Relaxed structures: AuCu4

Films of AuCu4 were cut with (110) or (101) faces. Each has the bulk's composition, and bare surfaces. Indices refer to the conventional cell of the ordered crystal (I4/mmm). On the tetragonal axes of the simpler crystal in which Cu and Au aren't told apart, (110) is of the type {110} and (101) is of the type {501}. The in-plane lattice was held at the bulk's, and all atoms relaxed.

AuCu4 (I4/mmm), relaxed in r2SCAN (VASP):
{"group": "I4/mmm", "cell": {"a": 2.748, "c": 16.914}, "sites": [["Au", "2a", 0, 0, 0], ["Cu", "4e", 0, 0, 0.2048], ["Cu", "4e", 0, 0, 0.3874]]}

AuCu4 (I4/mmm), relaxed in PBEsol (VASP):
{"group": "I4/mmm", "cell": {"a": 2.717, "c": 17.011}, "sites": [["Au", "2a", 0, 0, 0], ["Cu", "4e", 0, 0, 0.2043], ["Cu", "4e", 0, 0, 0.3883]]}

The (110) surface of AuCu4 (I4/mmm), 7.7 Å film, relaxed in r2SCAN (VASP):
20
Lattice="3.886 0 0 -1.943 8.4574 0 0 0 18.7647" pbc="T T F"
Au 1.943 0 6.319
Cu 0 1.9 6.538
Cu 1.943 6.557 6.538
Cu 1.943 3.48 6.603
Cu 0 4.978 6.603
Au 0 0 8.367
Cu 1.943 1.824 8.386
Cu 0 6.634 8.386
Cu 0 3.414 8.46
Cu 1.943 5.044 8.46
Cu 1.943 3.414 10.305
Cu 0 5.044 10.305
Au 1.943 0 10.398
Cu 0 1.824 10.378
Cu 1.943 6.634 10.378
Cu 1.943 1.9 12.227
Cu 0 3.48 12.162
Cu 1.943 4.978 12.162
Cu 0 6.557 12.227
Au 0 0 12.445

The (110) surface of AuCu4 (I4/mmm), 7.7 Å film, relaxed in PBEsol (VASP):
20
Lattice="3.8429 0 0 -1.9215 8.5052 0 0 0 18.7647" pbc="T T F"
Au 1.921 0 6.356
Cu 0 1.891 6.56
Cu 1.921 3.49 6.638
Cu 0 5.015 6.638
Cu 1.921 6.615 6.56
Au 0 0 8.378
Cu 1.921 1.817 8.393
Cu 0 6.688 8.393
Cu 0 3.425 8.469
Cu 1.921 5.081 8.469
Cu 1.921 3.425 10.296
Cu 0 5.081 10.296
Au 1.921 0 10.387
Cu 0 1.817 10.371
Cu 1.921 6.688 10.371
Cu 0 3.49 12.127
Cu 1.921 5.015 12.127
Cu 1.921 1.891 12.205
Cu 0 6.615 12.205
Au 0 0 12.409

The (101) surface of AuCu4 (I4/mmm), 10.7 Å film, relaxed in r2SCAN (VASP):
20
Lattice="2.7478 0 0 -1.3739 8.5683 0 0 0 23.1345" pbc="T T F"
Cu 1.374 1.875 6.724
Cu 1.374 4.492 6.916
Au 1.374 8.237 7.236
Cu 0 6.085 8.192
Cu 0 3.112 8.322
Cu 1.374 1.13 9.14
Cu 1.374 4.587 9.798
Au 1.374 7.483 10.063
Cu 0 2.615 10.725
Cu 0 5.723 11.534
Cu 1.374 0.713 11.6
Cu 1.374 3.82 12.409
Au 1.374 7.52 13.071
Cu 0 1.848 13.336
Cu 0 5.306 13.994
Cu 1.374 3.323 14.812
Cu 1.374 0.35 14.942
Au 1.374 6.767 15.898
Cu 0 1.943 16.218
Cu 0 4.56 16.41

The (101) surface of AuCu4 (I4/mmm), 10.7 Å film, relaxed in PBEsol (VASP):
20
Lattice="2.7174 0 0 -1.3587 8.6131 0 0 0 23.1345" pbc="T T F"
Cu 1.359 1.854 6.754
Cu 1.359 4.508 7.012
Au 1.359 8.275 7.292
Cu 0 6.143 8.237
Cu 0 3.071 8.36
Cu 1.359 1.105 9.172
Cu 1.359 4.594 9.792
Au 1.359 7.536 10.09
Cu 0 2.608 10.747
Cu 0 5.761 11.508
Cu 1.359 0.708 11.626
Cu 1.359 3.861 12.387
Au 1.359 7.546 13.044
Cu 0 1.875 13.342
Cu 0 5.364 13.963
Cu 1.359 3.398 14.774
Cu 1.359 0.326 14.897
Au 1.359 6.807 15.843
Cu 0 1.961 16.122
Cu 0 4.615 16.38
